Orthorhombic BaSrPt2Te2 from first principles

This crystal was built from BaPtTe (P63/mmc) by replacing 50% of the Ba by Sr in an ordered pattern.

Structure relaxed by r2SCAN in our DFT code. Relaxed separately: PBEsol (our DFT code), the machine-learned potential PET-MAD-S 1.6+D3(BJ) and SOGGA (VASP).

Computing times, on virtual CPUs of a shared AMD EPYC server
Method | k-points | One run
r2SCAN (our DFT code) | 6×6×6 | 2.5 min on 2 CPUs
PBEsol (our DFT code) | 6×6×6 | 2.6 min on 1 CPU
SOGGA (VASP) | 6×6×6 | not given
r2SCAN+rVV10 (our DFT code) | 6×6×6 | 82 s on 2 CPUs
B1WC (VASP) | 3×3×3 | not given
HSE06 (our DFT code) | 4×4×4 | 2.2 min on 4 CPUs
PET-MAD-S 1.6+D3(BJ) | n/a | under 1 s on 1 CPU
One run is the wall time to compute the 12-atom cell from scratch, at fixed geometry with those k-points, plus any analysis of its bands, orbitals and charges, which differs between methods. Semilocal runs correct the energies, forces and stresses of HSE06 (our DFT code) for a coarse k-mesh, and a single run's time leaves them out.

SOGGA is a GGA for solids, which keeps the gradient expansion to second order.

The crystal is orthorhombic, Imm2 (No. 44), with a = 4.639 Å, b = 18.000 Å, c = 8.029 Å. Its sites are Te 4d (0, 0.2476, 0.666), 2a (0, 0, 0.337), 2b (0, 1/2, 0.329); Sr 4d (0, 0.3752, 0.999); Ba 4d (0, 0.1250, 0.002); Pt 2b (1/2, 0, 0.171), 2a (0, 0, 0.665), 4d (0, 0.2489, 0.333).

At 0 K, PBEsol finds no imaginary vibration at the zone centre. Its r2SCAN energy of mixing from BaPtTe and SrPtTe in the P63/mmc structure is +9 meV/atom.

Property | Method and value
Formation energy (eV/atom) | r2SCAN gives −1.260, PBEsol gives −1.095, PET-MAD-S 1.6+D3(BJ) gives −1.252, SOGGA gives −1.060
Volume per atom (Å³) | r2SCAN gives 27.94, PBEsol gives 26.98, PET-MAD-S 1.6+D3(BJ) gives 27.47, SOGGA gives 26.60
Bulk modulus (GPa) | r2SCAN gives 64, PBEsol gives 66, PET-MAD-S 1.6+D3(BJ) gives 65, SOGGA gives 68
Shear modulus (GPa) | r2SCAN gives 26, PBEsol gives 27, PET-MAD-S 1.6+D3(BJ) gives 28, SOGGA gives 29
Debye temperature from elasticity (K) | r2SCAN gives 192, PBEsol gives 194, PET-MAD-S 1.6+D3(BJ) gives 197, SOGGA gives 201

It has no band gap in r2SCAN. It has none in HSE06 either.